Relaxed structures: CuInS2

In CuInS2, a fraction x of the In atoms was replaced by B. Every composition used one cell of 8 atoms with 2 of these sites, and the atoms and the lattice relaxed.

Cu2InBS4 (I-4), relaxed in vdW-DF2 (VASP):
{"group": "I-4", "cell": {"a": 5.427, "c": 10.531}, "sites": [["B", "2d", 0, 0.5, 0.75], ["Cu", "2a", 0, 0, 0], ["Cu", "2c", 0, 0.5, 0.25], ["In", "2b", 0, 0, 0.5], ["S", "8g", 0.1994, 0.2718, 0.8555]]}

CuBS2 (I-42d), relaxed in vdW-DF2 (VASP):
{"group": "I-42d", "cell": {"a": 5.166, "c": 9.195}, "sites": [["B", "4b", 0, 0, 0.5], ["Cu", "4a", 0, 0, 0], ["S", "8d", 0.19, 0.75, 0.625]]}
